Crystal record: Cu2ZnI4 (I-42m)

Cu2ZnI4 was built from Ag2HgI4 (I-42m) by replacing Ag by Cu, then replacing Hg by Zn.

Method
The geometry is from HSE06 (our DFT code, 420 eV cutoff) under symmetry constraints. Values from r2SCAN (our DFT code) and the machine-learned potential PET-MAD-S 1.6 follow a separate relaxation.

Computing times, on virtual CPUs of a shared AMD EPYC server
Method | k-points | One run
HSE06 (our DFT code) | 6×6×6 | 56 s on 8 CPUs
r2SCAN (our DFT code) | 6×6×6 | 71 s on 1 CPU
MS2 (VASP) | 6×6×6 | not given
DSH (our DFT code) | 4×4×4 | 2 min on 2 CPUs
PET-MAD-S 1.6 | n/a | under 1 s on 1 CPU
One run is the wall time to compute the 7-atom cell from scratch, at fixed geometry with those k-points, plus any analysis of its bands, orbitals and charges, which differs between methods. One run of DSH (our DFT code) leaves out the run for its permittivity.

Spin-orbit coupling is left out of the properties listed below, though the crystal holds I. The formation energy's elemental references include the I2 molecule.

Structure
The crystal is tetragonal (I-42m). Its primitive cell in POSCAR format:
Cu2ZnI4
1.0
5.9957 0 4.3588
5.9957 0 -4.3588
-5.9957 4.3588 0
Cu I Zn
2 4 1
Direct
0.25 0.75 0.5
0.75 0.25 0.5
0.124 0.6259 0
0.3741 0.3741 0.4981
0.6259 0.124 0
0.876 0.876 0.5019
0 0 0

Stability
At 0 K, HSE06 finds no imaginary vibration at the zone centre.

Properties
Property | Method and value
Band gap (eV) | HSE06 gives 3.07, r2SCAN gives 2.13
Formation energy (eV/atom) | HSE06 gives −0.610, r2SCAN gives −0.549, PET-MAD-S 1.6 gives −0.546
Volume per atom (Å³) | HSE06 gives 32.55, r2SCAN gives 31.37, PET-MAD-S 1.6 gives 31.01
Bulk modulus (GPa) | PET-MAD-S 1.6 gives 24
Harmonic-mean electron mass (m_e) | r2SCAN gives 0.265
Harmonic-mean hole mass (m_e) | r2SCAN gives 0.70

In HSE06 the gap is direct. The tight-binding model GFN1-xTB disagrees on the harmonic-mean hole mass, giving 1.03 m_e. The hybrid DSH in our DFT code disagrees on the band gap, giving 4.22 eV.

Experiment
The measured band gap is 3.1 eV (Yamada et al., 2022; on deposited layers), while HSE06 gives 3.07 eV.